Relaxed structures: WFeIr2

Films of WFeIr2 with (100) faces were cut to different thicknesses. Each has the bulk's composition, and bare surfaces. Indices refer to the conventional cell of the ordered crystal (I4/mmm). On the tetragonal axes of the simpler crystal in which Fe and W aren't told apart, (100) is of the type {110}. The in-plane lattice was held at the bulk's, and all atoms relaxed.

The (100) surface of WFeIr2 (I4/mmm), 3.8 Å film, spin-polarized, relaxed in PBEsol (VASP):
8
Lattice="3.8272 0 0 0 7.497 0 0 0 14.9136" pbc="T T F"
Fe 1.914 0 6.535
Ir 0 2 6.526
Ir 0 5.497 6.526
W 1.914 3.748 6.771
W 0 0 8.143
Ir 1.914 1.749 8.387
Fe 0 3.748 8.379
Ir 1.914 5.748 8.387

The (100) surface of WFeIr2 (I4/mmm), 5.7 Å film, spin-polarized, relaxed in PBEsol (VASP):
12
Lattice="3.8272 0 0 0 7.497 0 0 0 16.8272" pbc="T T F"
Fe 1.914 0 6.536
Ir 0 1.929 6.568
W 1.914 3.748 6.605
Ir 0 5.568 6.568
W 0 0 8.414
Ir 1.914 1.903 8.414
Fe 0 3.748 8.414
Ir 1.914 5.594 8.414
W 1.914 3.748 10.223
Fe 1.914 0 10.291
Ir 0 1.929 10.26
Ir 0 5.568 10.26

The (100) surface of WFeIr2 (I4/mmm), 7.7 Å film, spin-polarized, relaxed in PBEsol (VASP):
16
Lattice="3.8272 0 0 0 7.497 0 0 0 18.7408" pbc="T T F"
Fe 1.914 0 6.591
Ir 0 1.914 6.563
Ir 0 5.583 6.563
W 1.914 3.748 6.656
Fe 0 3.748 8.314
W 0 0 8.359
Ir 1.914 1.891 8.434
Ir 1.914 5.606 8.434
Ir 0 1.857 10.307
Ir 0 5.64 10.307
Fe 1.914 0 10.426
W 1.914 3.748 10.381
W 0 0 12.085
Ir 1.914 1.835 12.178
Fe 0 3.748 12.15
Ir 1.914 5.662 12.178
